Relaxed structures: Hf4SnC2Bi

In Hf4SnC2Bi, one Sn atom in 4 was replaced by Al or Ga. All runs used one cell of 32 atoms, in which the atoms and the lattice relaxed.

Hf4SnC2Bi (P-6m2), relaxed in r2SCAN+SOC:
{"group": "P-6m2", "cell": {"a": 3.382, "c": 14.285}, "sites": [["Bi", "1f", "2/3", "1/3", 0.5], ["C", "2h", "1/3", "2/3", 0.2502], ["Hf", "2g", 0, 0, 0.333], ["Hf", "2i", "2/3", "1/3", 0.1656], ["Sn", "1a", 0, 0, 0]]}

Hf4SnC2Bi (P-6m2), relaxed in HSE06:
{"group": "P-6m2", "cell": {"a": 3.376, "c": 14.344}, "sites": [["Bi", "1d", "1/3", "2/3", 0.5], ["C", "2i", "2/3", "1/3", 0.25], ["Hf", "2g", 0, 0, 0.333], ["Hf", "2h", "1/3", "2/3", 0.1657], ["Sn", "1a", 0, 0, 0]]}

Al substituting for Sn in Hf4SnC2Bi (P-6m2), 1 in 4, relaxed in r2SCAN:
{"group": "P-6m2", "cell": {"a": 6.742, "c": 14.315}, "sites": [["Al", "1c", "1/3", "2/3", 0], ["Bi", "1b", 0, 0, 0.5], ["Bi", "3k", 0.5001, 0.0001, 0.5], ["C", "2i", "2/3", "1/3", 0.2484], ["C", "6n", 0.1664, 0.3329, 0.2495], ["Hf", "2g", 0, 0, 0.1647], ["Hf", "2h", "1/3", "2/3", 0.3329], ["Hf", "6n", 0.0035, 0.5018, 0.164], ["Hf", "6n", 0.3341, 0.1671, 0.3323], ["Sn", "3j", 0.333, 0.1665, 0]]}

Al substituting for Sn in Hf4SnC2Bi (P-6m2), 1 in 4, relaxed in PBEsol:
{"group": "P-6m2", "cell": {"a": 6.681, "c": 14.262}, "sites": [["Al", "1c", "1/3", "2/3", 0], ["Bi", "1b", 0, 0, 0.5], ["Bi", "3k", 0.5001, 0.0002, 0.5], ["C", "2i", "2/3", "1/3", 0.2482], ["C", "6n", 0.1665, 0.3329, 0.2493], ["Hf", "2g", 0, 0, 0.1645], ["Hf", "2h", "1/3", "2/3", 0.3332], ["Hf", "6n", 0.0031, 0.5016, 0.1638], ["Hf", "6n", 0.334, 0.167, 0.3326], ["Sn", "3j", "1/3", "1/6", 0]]}

Al substituting for Sn in Hf4SnC2Bi (P-6m2), 1 in 4, relaxed in r2SCAN+SOC:
{"group": "P-6m2", "cell": {"a": 6.744, "c": 14.273}, "sites": [["Al", "1c", "1/3", "2/3", 0], ["Bi", "1b", 0, 0, 0.5], ["Bi", "3k", 0.5, 0.0001, 0.5], ["C", "2i", "2/3", "1/3", 0.2488], ["C", "6n", 0.1664, 0.3329, 0.2499], ["Hf", "2g", 0, 0, 0.1649], ["Hf", "2h", "1/3", "2/3", 0.3332], ["Hf", "6n", 0.0035, 0.5018, 0.1642], ["Hf", "6n", 0.3341, 0.1671, 0.3325], ["Sn", "3j", 0.3331, 0.1666, 0]]}

Al substituting for Sn in Hf4SnC2Bi (P-6m2), 1 in 4, relaxed in HSE06:
{"group": "P-6m2", "cell": {"a": 6.735, "c": 14.323}, "sites": [["Al", "1c", "1/3", "2/3", 0], ["Bi", "1b", 0, 0, 0.5], ["Bi", "3k", 0.5001, 0.0001, 0.5], ["C", "2i", "2/3", "1/3", 0.2488], ["C", "6n", 0.1665, 0.3329, 0.2497], ["Hf", "2g", 0, 0, 0.165], ["Hf", "2h", "1/3", "2/3", 0.3332], ["Hf", "6n", 0.0033, 0.5016, 0.1645], ["Hf", "6n", 0.334, 0.167, 0.3326], ["Sn", "3j", 0.3334, 0.1667, 0]]}

Ga substituting for Sn in Hf4SnC2Bi (P-6m2), 1 in 4, relaxed in r2SCAN:
{"group": "P-6m2", "cell": {"a": 6.748, "c": 14.275}, "sites": [["Bi", "1b", 0, 0, 0.5], ["Bi", "3k", 0.5001, 0.0002, 0.5], ["C", "2i", "2/3", "1/3", 0.2474], ["C", "6n", 0.1666, 0.3332, 0.2487], ["Ga", "1c", "1/3", "2/3", 0], ["Hf", "2g", 0, 0, 0.1643], ["Hf", "2h", "1/3", "2/3", 0.3324], ["Hf", "6n", 0.0039, 0.5019, 0.1632], ["Hf", "6n", 0.3342, 0.1671, 0.3317], ["Sn", "3j", 0.3332, 0.1666, 0]]}

Ga substituting for Sn in Hf4SnC2Bi (P-6m2), 1 in 4, relaxed in PBEsol:
{"group": "P-6m2", "cell": {"a": 6.686, "c": 14.22}, "sites": [["Bi", "1b", 0, 0, 0.5], ["Bi", "3k", 0.5001, 0.0003, 0.5], ["C", "2i", "2/3", "1/3", 0.2473], ["C", "6n", 0.1666, 0.3333, 0.2486], ["Ga", "1c", "1/3", "2/3", 0], ["Hf", "2g", 0, 0, 0.1641], ["Hf", "2h", "1/3", "2/3", 0.3327], ["Hf", "6n", 0.0036, 0.5018, 0.163], ["Hf", "6n", 0.3342, 0.1671, 0.332], ["Sn", "3j", 0.3333, 0.1666, 0]]}

Ga substituting for Sn in Hf4SnC2Bi (P-6m2), 1 in 4, relaxed in r2SCAN+SOC:
{"group": "P-6m2", "cell": {"a": 6.749, "c": 14.233}, "sites": [["Bi", "1b", 0, 0, 0.5], ["Bi", "3k", 0.5001, 0.0001, 0.5], ["C", "2i", "2/3", "1/3", 0.248], ["C", "6n", 0.1666, 0.3332, 0.2492], ["Ga", "1c", "1/3", "2/3", 0], ["Hf", "2g", 0, 0, 0.1645], ["Hf", "2h", "1/3", "2/3", 0.3327], ["Hf", "6n", 0.0039, 0.5019, 0.1634], ["Hf", "6n", 0.3341, 0.1671, 0.332], ["Sn", "3j", 0.3334, 0.1667, 0]]}

Ga substituting for Sn in Hf4SnC2Bi (P-6m2), 1 in 4, relaxed in HSE06:
{"group": "P-6m2", "cell": {"a": 6.741, "c": 14.289}, "sites": [["Bi", "1b", 0, 0, 0.5], ["Bi", "3k", 0.5001, 0.0002, 0.5], ["C", "2i", "2/3", "1/3", 0.248], ["C", "6n", 0.1666, 0.3332, 0.249], ["Ga", "1c", "1/3", "2/3", 0], ["Hf", "2g", 0, 0, 0.1647], ["Hf", "2h", "1/3", "2/3", 0.3328], ["Hf", "6n", 0.0035, 0.5018, 0.1639], ["Hf", "6n", 0.334, 0.167, 0.3322], ["Sn", "3j", 0.3337, 0.1668, 0]]}
